Relaxed structures: HfS2

In HfS2, one Hf atom in 9 was replaced by Cr, Co or Ni. All runs used one cell of 27 atoms, in which the atoms and the lattice relaxed.

HfS2 (P-3m1), relaxed in optB86b-vdW+U (VASP):
{"group": "P-3m1", "cell": {"a": 3.612, "c": 5.843}, "sites": [["Hf", "1a", 0, 0, 0], ["S", "2d", "1/3", "2/3", 0.751]]}

Cr substituting for Hf in HfS2 (P-3m1), 1 in 9, spin-polarized, relaxed in r2SCAN+rVV10 (our DFT code):
{"group": "R-3m", "cell": {"a": 10.831, "c": 17.277}, "sites": [["Cr", "3a", 0, 0, 0], ["Hf", "6c", 0, 0, 0.3316], ["Hf", "18f", 0, 0.3292, 0], ["S", "18h", 0.107, 0.2141, 0.9186], ["S", "18h", 0.11, 0.555, 0.9167], ["S", "18h", 0.1108, 0.2216, 0.5834]]}

Cr substituting for Hf in HfS2 (P-3m1), 1 in 9, spin-polarized, relaxed in rVV10 (our DFT code):
{"group": "R-3m", "cell": {"a": 10.927, "c": 17.291}, "sites": [["Cr", "3a", 0, 0, 0], ["Hf", "6c", 0, 0, 0.3306], ["Hf", "18f", 0, 0.3291, 0], ["S", "18h", 0.1064, 0.2128, 0.9176], ["S", "18h", 0.1093, 0.5547, 0.9153], ["S", "18h", 0.1107, 0.2213, 0.5827]]}

Cr substituting for Hf in HfS2 (P-3m1), 1 in 9, spin-polarized, relaxed in optB86b-vdW+U (VASP):
{"group": "R-3m", "cell": {"a": 10.795, "c": 17.194}, "sites": [["Cr", "3a", 0, 0, 0], ["Hf", "6c", 0, 0, 0.3318], ["Hf", "18f", 0, 0.3296, 0], ["S", "18h", 0.1081, 0.2162, 0.917], ["S", "18h", 0.1101, 0.5551, 0.9155], ["S", "18h", 0.1108, 0.2215, 0.582]]}

Cr substituting for Hf in HfS2 (P-3m1), 1 in 9, spin-polarized, relaxed in LDA (SIESTA):
{"group": "R-3m", "cell": {"a": 10.554, "c": 16.74}, "sites": [["Cr", "3a", 0, 0, 0], ["Hf", "6c", 0, 0, 0.332], ["Hf", "18f", 0, 0.3287, 0], ["S", "18h", 0.1052, 0.2104, 0.915], ["S", "18h", 0.1097, 0.5548, 0.9131], ["S", "18h", 0.1111, 0.2222, 0.5794]]}

Co substituting for Hf in HfS2 (P-3m1), 1 in 9, relaxed in r2SCAN+rVV10 (our DFT code):
{"group": "R-3m", "cell": {"a": 10.787, "c": 17.277}, "sites": [["Co", "3a", 0, 0, 0], ["Hf", "6c", 0, 0, 0.3313], ["Hf", "18f", 0, 0.3285, 0], ["S", "18h", 0.1027, 0.2054, 0.9208], ["S", "18h", 0.1096, 0.5548, 0.9162], ["S", "18h", 0.1107, 0.2215, 0.5833]]}

Co substituting for Hf in HfS2 (P-3m1), 1 in 9, relaxed in rVV10 (our DFT code):
{"group": "R-3m", "cell": {"a": 10.898, "c": 17.268}, "sites": [["Co", "3a", 0, 0, 0], ["Hf", "6c", 0, 0, 0.3313], ["Hf", "18f", 0, 0.3284, 0], ["S", "18h", 0.103, 0.206, 0.9193], ["S", "18h", 0.1095, 0.5548, 0.9153], ["S", "18h", 0.1108, 0.2216, 0.5822]]}

Co substituting for Hf in HfS2 (P-3m1), 1 in 9, relaxed in optB86b-vdW+U (VASP):
{"group": "R-3m", "cell": {"a": 10.745, "c": 17.191}, "sites": [["Co", "3a", 0, 0, 0], ["Hf", "6c", 0, 0, 0.3315], ["Hf", "18f", 0, 0.3289, 0], ["S", "18h", 0.1033, 0.2066, 0.9195], ["S", "18h", 0.1097, 0.5548, 0.9149], ["S", "18h", 0.1107, 0.2214, 0.5819]]}

Co substituting for Hf in HfS2 (P-3m1), 1 in 9, relaxed in LDA (SIESTA):
{"group": "R-3m", "cell": {"a": 10.529, "c": 16.718}, "sites": [["Co", "3a", 0, 0, 0], ["Hf", "6c", 0, 0, 0.3322], ["Hf", "18f", 0, 0.328, 0], ["S", "18h", 0.1019, 0.2038, 0.9166], ["S", "18h", 0.1095, 0.5548, 0.9129], ["S", "18h", 0.1111, 0.2221, 0.5791]]}

Ni substituting for Hf in HfS2 (P-3m1), 1 in 9, relaxed in r2SCAN+rVV10 (our DFT code):
{"group": "R-3m", "cell": {"a": 10.787, "c": 17.694}, "sites": [["Hf", "6c", 0, 0, 0.3324], ["Hf", "18f", 0, 0.3312, 0], ["Ni", "3a", 0, 0, 0], ["S", "18h", 0.1021, 0.2042, 0.9232], ["S", "18h", 0.1101, 0.555, 0.9175], ["S", "18h", 0.1108, 0.2216, 0.5851]]}

Ni substituting for Hf in HfS2 (P-3m1), 1 in 9, relaxed in rVV10 (our DFT code):
{"group": "R-3m", "cell": {"a": 10.902, "c": 17.568}, "sites": [["Hf", "6c", 0, 0, 0.3326], ["Hf", "18f", 0, 0.3312, 0], ["Ni", "3a", 0, 0, 0], ["S", "18h", 0.1028, 0.2057, 0.9212], ["S", "18h", 0.1102, 0.5551, 0.9161], ["S", "18h", 0.1109, 0.2217, 0.5835]]}

Ni substituting for Hf in HfS2 (P-3m1), 1 in 9, relaxed in optB86b-vdW+U (VASP):
{"group": "R-3m", "cell": {"a": 10.732, "c": 17.56}, "sites": [["Hf", "6c", 0, 0, 0.3326], ["Hf", "18f", 0, 0.3312, 0], ["Ni", "3a", 0, 0, 0], ["S", "18h", 0.1017, 0.2035, 0.9221], ["S", "18h", 0.1101, 0.555, 0.916], ["S", "18h", 0.1108, 0.2215, 0.5835]]}

Ni substituting for Hf in HfS2 (P-3m1), 1 in 9, relaxed in vdW-DF3-opt1 (Quantum ESPRESSO):
{"group": "R-3m", "cell": {"a": 10.728, "c": 17.435}, "sites": [["Hf", "6c", 0, 0, 0.3326], ["Hf", "18f", 0, 0.3311, 0], ["Ni", "3a", 0, 0, 0], ["S", "18h", 0.102, 0.2039, 0.9212], ["S", "18h", 0.1101, 0.555, 0.9157], ["S", "18h", 0.1108, 0.2217, 0.583]]}

Ni substituting for Hf in HfS2 (P-3m1), 1 in 9, relaxed in LDA (SIESTA):
{"group": "R-3m", "cell": {"a": 10.561, "c": 16.976}, "sites": [["Hf", "6c", 0, 0, 0.3332], ["Hf", "18f", 0, 0.3311, 0], ["Ni", "3a", 0, 0, 0], ["S", "18h", 0.1022, 0.2044, 0.919], ["S", "18h", 0.1104, 0.5552, 0.9138], ["S", "18h", 0.111, 0.222, 0.5807]]}
